K4Ni7In2 (R-3m)

The starting structure is that of Rb4Au7Sn2 (R-3m), with Au replaced by Ni, Rb replaced by K, and Sn replaced by In.

Method
VASP relaxed the atoms and the lattice in PBE, with PBE PAW potentials (K_sv, Ni_pv, In_d), a 520 eV cutoff, Gaussian smearing of 0.1 eV and 5×5×5 k-points along the computed cell's own vectors. The spins are collinear and spin–orbit coupling is left out, so no moment has an orbital part. An atom's moment is the part within a sphere round it, so the atoms' moments needn't add up to the cell's. In a test, such moments on V to Ni lay typically 0.2 to 0.4 μB from measured ordered moments. In a test, a search of spin orders like the one below ended with antiparallel spins for three in four known antiferromagnets, and with parallel ones for seven in eight ferromagnets.

Computing times, on virtual CPUs of a shared server
Method | k-points | Work | Runs | Total CPU time
PBE (VASP) | 5×5×5 | 1 cell of 26 atoms, relaxed | 8 | 14 h
A total includes any relaxation, mostly from another method's geometry, and further runs for band edges, spin states, other properties or references, whose cells and meshes can differ.

The PBE formation energy is against the pure elements, each relaxed by the same method, and has no fitted corrections. In a test on known compounds, such values lay typically 0.05 eV per atom from measured enthalpies, and over 0.18 in one case of ten.

Results
Property | Method and value
Net spin moment of the 26-atom cell | PBE gives 0.00 μB
Formation energy | PBE gives 0.375 eV/atom
Volume | PBE gives 23.25 Å³ per atom

In PBE the state given has antiparallel spins that cancel, and no gap or one of under 0.1 eV. Its spins started with sizes of 1.5 μB on Ni. The cell was doubled to hold this order. The crystal was first relaxed from a start with parallel spins, and two other patterns of signs were then tried at that geometry. The lower lay 5 meV per atom of Ni below the first state, so it was relaxed in its turn and is the one given. The first had parallel spins, with a net moment of 6.06 μB for this cell. So small a difference leaves the true order open. The relaxation kept the symmetry of the atoms and their starting spins. Any distortions of under 0.02 Å were then averaged out.

As the formation energy is positive, the crystal is unstable against its elements in this method.

Structure
The crystal is trigonal (R-3m). Its 26-atom cell in fractional coordinates:
a, b, c = 6.071, 6.071, 19.263 Å; α, β, γ = 90°, 99.07°, 120°
K 0.313 0.6565 0.9695
K 0.687 0.8435 0.5305
K 0.8142 0.9071 0.7214
K 0.1858 0.5929 0.7786
K 0.313 0.1565 0.4695
K 0.687 0.3435 0.0305
K 0.8142 0.4071 0.2214
K 0.1858 0.0929 0.2786
Ni 0.8032 0.7118 0.8946
Ni 0.1828 0.0914 0.8946
Ni 0.8032 0.0914 0.8946
Ni 0.1968 0.4086 0.6054
Ni 0.1968 0.7882 0.6054
Ni 0.8172 0.4086 0.6054
Ni 0 0 0
Ni 0.8032 0.2118 0.3946
Ni 0.1828 0.5914 0.3946
Ni 0.8032 0.5914 0.3946
Ni 0.1968 0.9086 0.1054
Ni 0.1968 0.2882 0.1054
Ni 0.8172 0.9086 0.1054
Ni 0 0.5 0.5
In 0.5504 0.2752 0.8255
In 0.4496 0.2248 0.6745
In 0.5504 0.7752 0.3255
In 0.4496 0.7248 0.1745

Spin moments in μB, in the same order of atoms:
PBE: −0.01 0.01 0.00 0.00 0.01 −0.01 0.00 0.00 0.43 0.43 0.43 −0.43 −0.43 −0.43 0.72 −0.43 −0.43 −0.43 0.43 0.43 0.43 −0.72 −0.02 0.02 0.02 −0.02